Hf2Ta2InGa (P2/c)

This crystal was derived from Ti4InGa (C2/m) by replacing Ti by Ta, then making a 2 + 2 superlattice of Ta and Hf (010) planes ({100} on the underlying tetragonal axes).

Method
VASP relaxed the cell in r2SCAN, with PBE PAW potentials (Ga_d, In_d, Hf_pv, Ta_pv), a 450 eV cutoff, Gaussian smearing of 0.1 eV. That geometry also served for BEEF-vdW (VASP). A copy was also relaxed with PBEsol (VASP) and the machine-learned potential PET-OMat-S.

Computing times, on virtual CPUs of a shared Intel Xeon server
Method | k-points | One run
r2SCAN (VASP) | 4×5×3 | not given
r2SCAN (GPAW) | 4×5×3 | 15 min on 8 CPUs
PBEsol (VASP) | 4×5×3 | not given
BEEF-vdW (VASP) | 4×5×3 | not given
PET-OMat-S | n/a | under 1 s on 1 CPU
One run is the wall time to compute the 24-atom cell from scratch, at fixed geometry with those k-points, plus any analysis of its bands, orbitals and charges, which differs between methods.

BEEF-vdW is a GGA with nonlocal correlation for dispersion forces, fitted with surface chemistry in mind. The density of states is a broadened average over interpolated bands, and can be 20% or more from the value at the Fermi level itself.

Structure
{"space_group": "P2/c (No. 13)", "abc_angstrom": [7.565, 6.411, 10.23], "angles": [90, 111.55, 90], "sites": [["Hf", "4g", 0.1792, 0.629, 0.0833], ["Ta", "4g", 0.1749, 0.1177, 0.0787], ["Hf", "4g", 0.6575, 0.6283, 0.0908], ["Ta", "4g", 0.657, 0.1183, 0.0838], ["Ga", "2f", 0.5, 0.3531, 0.25], ["Ga", "2f", 0.5, 0.1063, 0.75], ["In", "2e", 0, 0.3653, 0.25], ["In", "2e", 0, 0.1175, 0.75]]}

Properties
Property | r2SCAN | PBEsol | PET-OMat-S | BEEF-vdW
Formation energy (eV/atom) | −0.128 | −0.108 | −0.081 | n/a
Volume per atom (Å³) | 19.23 | 18.82 | 19.55 | n/a
Bulk modulus (GPa) | n/a | n/a | 128 | n/a
Density of states within 0.4 eV of E_F (states/eV per atom) | 0.62 | 0.70 | n/a | 0.70

It has no band gap in r2SCAN, and the states at the Fermi level are mainly Ta d and Hf d.

Stability
At 0 K, PET-OMat-S finds no imaginary vibration in a supercell of 48 atoms.